Relaxed structures: BN

One point defect at a time was put into BN: N vacancy (site 2 of 2); Li interstitial. The perfect cell has 48 atoms. Its lattice was held, and the atoms relaxed.

A neutral Li interstitial in BN (P-6m2), 48-atom cell, spin-polarized, relaxed in rev-vdW-DF2 (VASP):
{"group": "R3", "cell": {"a": 8.697, "c": 19.431}, "sites": [["B", "3a", 0, 0, 0.1871], ["B", "3a", 0, 0, 0.498], ["B", "3a", 0, 0, 0.831], ["B", "9b", 0.0001, 0.5005, 0.1654], ["B", "9b", 0.0002, 0.6659, 0.9976], ["B", "9b", 0.0002, 0.4997, 0.5011], ["B", "9b", 0.0003, 0.1662, 0.3304], ["B", "9b", 0.1644, 0.4977, 0.6586], ["B", "9b", 0.1664, 0.0003, 0.6631], ["B", "9b", 0.1664, 0.3337, 0.1679], ["Li", "3a", 0, 0, 0.0829], ["N", "9b", 0, 0.6665, 0.1674], ["N", "9b", 0.0001, 0.3343, 0.9946], ["N", "9b", 0.0003, 0.8334, 0.6638], ["N", "9b", 0.1659, 0.1659, 0.9955], ["N", "9b", 0.1664, 0.667, 0.9987], ["N", "9b", 0.1665, 0, 0.1717], ["N", "9b", 0.1666, 0.4999, 0.4981], ["N", "9b", 0.1666, 0.5, 0.1649]]}
